Relaxed structures: Y2CuZnAs2O2

In Y2CuZnAs2O2, one Zn atom in 4 was replaced by Al, Ga or Ag. All runs used one cell of 32 atoms, in which the atoms and the lattice relaxed.

Y2CuZnAs2O2 (P-4m2), relaxed in HSE06:
{"group": "P-4m2", "cell": {"a": 3.866, "c": 9.056}, "sites": [["As", "2g", 0, 0.5, 0.8227], ["Cu", "1a", 0, 0, 0], ["O", "1c", 0.5, 0.5, 0.5], ["O", "1d", 0, 0, 0.5], ["Y", "2g", 0, 0.5, 0.3785], ["Zn", "1b", 0.5, 0.5, 0]]}

Y2CuZnAs2O2 (P-4m2), relaxed in HSE12:
{"group": "P-4m2", "cell": {"a": 3.862, "c": 9.054}, "sites": [["As", "2g", 0, 0.5, 0.8229], ["Cu", "1a", 0, 0, 0], ["O", "1c", 0.5, 0.5, 0.5], ["O", "1d", 0, 0, 0.5], ["Y", "2g", 0, 0.5, 0.3788], ["Zn", "1b", 0.5, 0.5, 0]]}

Al substituting for Zn in Y2CuZnAs2O2 (P-4m2), 1 in 4, relaxed in r2SCAN:
{"group": "I-4m2", "cell": {"a": 7.746, "c": 17.924}, "sites": [["Al", "2a", 0, 0, 0], ["As", "8i", 0, 0.2465, 0.0881], ["As", "8i", 0, 0.2506, 0.5885], ["Cu", "8g", 0.2471, 0.2471, 0.5], ["O", "2c", 0, 0.5, 0.25], ["O", "2d", 0, 0.5, 0.75], ["O", "4e", 0, 0, 0.2506], ["O", "8h", 0.2496, 0.2504, 0.25], ["Y", "8i", 0, 0.2495, 0.3122], ["Y", "8i", 0, 0.25, 0.8116], ["Zn", "2b", 0, 0, 0.5], ["Zn", "4f", 0, 0.5, 0.0004]]}

Al substituting for Zn in Y2CuZnAs2O2 (P-4m2), 1 in 4, relaxed in PBEsol:
{"group": "I-4m2", "cell": {"a": 7.685, "c": 17.69}, "sites": [["Al", "2a", 0, 0, 0], ["As", "8i", 0, 0.2474, 0.0899], ["As", "8i", 0, 0.2508, 0.5898], ["Cu", "8g", 0.2479, 0.2479, 0.5], ["O", "2c", 0, 0.5, 0.25], ["O", "2d", 0, 0.5, 0.75], ["O", "4e", 0, 0, 0.2507], ["O", "8h", 0.2496, 0.2504, 0.25], ["Y", "8i", 0, 0.2497, 0.313], ["Y", "8i", 0, 0.2499, 0.8122], ["Zn", "2b", 0, 0, 0.5], ["Zn", "4f", 0, 0.5, 0.0005]]}

Al substituting for Zn in Y2CuZnAs2O2 (P-4m2), 1 in 4, relaxed in HSE06:
{"group": "I-4m2", "cell": {"a": 7.751, "c": 18.014}, "sites": [["Al", "2a", 0, 0, 0], ["As", "8i", 0, 0.2445, 0.0888], ["As", "8i", 0, 0.2518, 0.5889], ["Cu", "8g", 0.2468, 0.2468, 0.5], ["O", "2c", 0, 0.5, 0.25], ["O", "2d", 0, 0.5, 0.75], ["O", "4e", 0, 0, 0.2512], ["O", "8h", 0.2494, 0.2506, 0.25], ["Y", "8i", 0, 0.2496, 0.8104], ["Y", "8i", 0, 0.2498, 0.3114], ["Zn", "2b", 0, 0, 0.5], ["Zn", "4f", 0, 0.5, 0.0018]]}

Al substituting for Zn in Y2CuZnAs2O2 (P-4m2), 1 in 4, relaxed in HSE12:
{"group": "I-4m2", "cell": {"a": 7.744, "c": 18.01}, "sites": [["Al", "2a", 0, 0, 0], ["As", "8i", 0, 0.2442, 0.0887], ["As", "8i", 0, 0.2519, 0.5888], ["Cu", "8g", 0.2466, 0.2466, 0.5], ["O", "2c", 0, 0.5, 0.25], ["O", "2d", 0, 0.5, 0.75], ["O", "4e", 0, 0, 0.2513], ["O", "8h", 0.2493, 0.2507, 0.25], ["Y", "8i", 0, 0.2495, 0.8102], ["Y", "8i", 0, 0.2499, 0.3113], ["Zn", "2b", 0, 0, 0.5], ["Zn", "4f", 0, 0.5, 0.002]]}

Ga substituting for Zn in Y2CuZnAs2O2 (P-4m2), 1 in 4, relaxed in r2SCAN:
{"group": "I-4m2", "cell": {"a": 7.75, "c": 17.924}, "sites": [["As", "8i", 0, 0.2482, 0.088], ["As", "8i", 0, 0.2505, 0.5889], ["Cu", "8g", 0.2451, 0.2451, 0.5], ["Ga", "2a", 0, 0, 0], ["O", "2c", 0, 0.5, 0.25], ["O", "2d", 0, 0.5, 0.75], ["O", "4e", 0, 0, 0.2499], ["O", "8h", 0.2498, 0.2502, 0.25], ["Y", "8i", 0, 0.2486, 0.3119], ["Y", "8i", 0, 0.2506, 0.8118], ["Zn", "2b", 0, 0, 0.5], ["Zn", "4f", 0, 0.5, 0.5001]]}

Ga substituting for Zn in Y2CuZnAs2O2 (P-4m2), 1 in 4, relaxed in PBEsol:
{"group": "I-4m2", "cell": {"a": 7.69, "c": 17.685}, "sites": [["As", "8i", 0, 0.2489, 0.0898], ["As", "8i", 0, 0.2506, 0.5902], ["Cu", "8g", 0.2461, 0.2461, 0.5], ["Ga", "2a", 0, 0, 0], ["O", "2c", 0, 0.5, 0.25], ["O", "2d", 0, 0.5, 0.75], ["O", "4e", 0, 0, 0.25], ["O", "8h", 0.2498, 0.2502, 0.25], ["Y", "8i", 0, 0.2487, 0.3127], ["Y", "8i", 0, 0.2506, 0.8125], ["Zn", "2b", 0, 0, 0.5], ["Zn", "4f", 0, 0.5, 0]]}

Ga substituting for Zn in Y2CuZnAs2O2 (P-4m2), 1 in 4, relaxed in HSE06:
{"group": "I-4m2", "cell": {"a": 7.757, "c": 18.013}, "sites": [["As", "8i", 0, 0.2465, 0.0888], ["As", "8i", 0, 0.2514, 0.5893], ["Cu", "8g", 0.2453, 0.2453, 0.5], ["Ga", "2a", 0, 0, 0], ["O", "2c", 0, 0.5, 0.25], ["O", "2d", 0, 0.5, 0.75], ["O", "4e", 0, 0, 0.2505], ["O", "8h", 0.2496, 0.2504, 0.25], ["Y", "8i", 0, 0.2488, 0.311], ["Y", "8i", 0, 0.2503, 0.8106], ["Zn", "2b", 0, 0, 0.5], ["Zn", "4f", 0, 0.5, 0.0011]]}

Ga substituting for Zn in Y2CuZnAs2O2 (P-4m2), 1 in 4, relaxed in HSE12:
{"group": "I-4m2", "cell": {"a": 7.75, "c": 18.008}, "sites": [["As", "8i", 0, 0.246, 0.0887], ["As", "8i", 0, 0.2517, 0.5891], ["Cu", "8g", 0.2452, 0.2452, 0.5], ["Ga", "2a", 0, 0, 0], ["O", "2c", 0, 0.5, 0.25], ["O", "2d", 0, 0.5, 0.75], ["O", "4e", 0, 0, 0.2507], ["O", "8h", 0.2496, 0.2504, 0.25], ["Y", "8i", 0, 0.2489, 0.3109], ["Y", "8i", 0, 0.2501, 0.8105], ["Zn", "2b", 0, 0, 0.5], ["Zn", "4f", 0, 0.5, 0.0015]]}

Ag substituting for Zn in Y2CuZnAs2O2 (P-4m2), 1 in 4, relaxed in r2SCAN:
{"group": "I-4m2", "cell": {"a": 7.728, "c": 18.159}, "sites": [["Ag", "2a", 0, 0, 0], ["As", "8i", 0, 0.2471, 0.589], ["As", "8i", 0, 0.2628, 0.0885], ["Cu", "8g", 0.2481, 0.2481, 0.5], ["O", "2c", 0, 0.5, 0.25], ["O", "2d", 0, 0.5, 0.75], ["O", "4e", 0, 0, 0.2479], ["O", "8h", 0.2491, 0.2509, 0.75], ["Y", "8i", 0, 0.2499, 0.3106], ["Y", "8i", 0, 0.2506, 0.8119], ["Zn", "2b", 0, 0, 0.5], ["Zn", "4f", 0, 0.5, 0.5041]]}

Ag substituting for Zn in Y2CuZnAs2O2 (P-4m2), 1 in 4, relaxed in PBEsol:
{"group": "I-4m2", "cell": {"a": 7.668, "c": 17.898}, "sites": [["Ag", "2a", 0, 0, 0], ["As", "8i", 0, 0.2463, 0.5906], ["As", "8i", 0, 0.2626, 0.0894], ["Cu", "8g", 0.2474, 0.2474, 0.5], ["O", "2c", 0, 0.5, 0.25], ["O", "2d", 0, 0.5, 0.75], ["O", "4e", 0, 0, 0.2475], ["O", "8h", 0.249, 0.251, 0.75], ["Y", "8i", 0, 0.2495, 0.3112], ["Y", "8i", 0, 0.2509, 0.8129], ["Zn", "2b", 0, 0, 0.5], ["Zn", "4f", 0, 0.5, 0.5047]]}

Ag substituting for Zn in Y2CuZnAs2O2 (P-4m2), 1 in 4, relaxed in HSE06:
{"group": "I-4m2", "cell": {"a": 7.723, "c": 18.318}, "sites": [["Ag", "2a", 0, 0, 0], ["As", "8i", 0, 0.2465, 0.5898], ["As", "8i", 0, 0.2628, 0.0888], ["Cu", "8g", 0.2481, 0.2481, 0.5], ["O", "2c", 0, 0.5, 0.25], ["O", "2d", 0, 0.5, 0.75], ["O", "4e", 0, 0, 0.2479], ["O", "8h", 0.2491, 0.2509, 0.75], ["Y", "8i", 0, 0.2499, 0.3095], ["Y", "8i", 0, 0.2507, 0.8108], ["Zn", "2b", 0, 0, 0.5], ["Zn", "4f", 0, 0.5, 0.5047]]}

Ag substituting for Zn in Y2CuZnAs2O2 (P-4m2), 1 in 4, relaxed in HSE12:
{"group": "I-4m2", "cell": {"a": 7.715, "c": 18.322}, "sites": [["Ag", "2a", 0, 0, 0], ["As", "8i", 0, 0.2466, 0.5897], ["As", "8i", 0, 0.2629, 0.0888], ["Cu", "8g", 0.2482, 0.2482, 0.5], ["O", "2c", 0, 0.5, 0.25], ["O", "2d", 0, 0.5, 0.75], ["O", "4e", 0, 0, 0.2479], ["O", "8h", 0.2491, 0.2509, 0.75], ["Y", "8i", 0, 0.2499, 0.3094], ["Y", "8i", 0, 0.2507, 0.8106], ["Zn", "2b", 0, 0, 0.5], ["Zn", "4f", 0, 0.5, 0.5047]]}
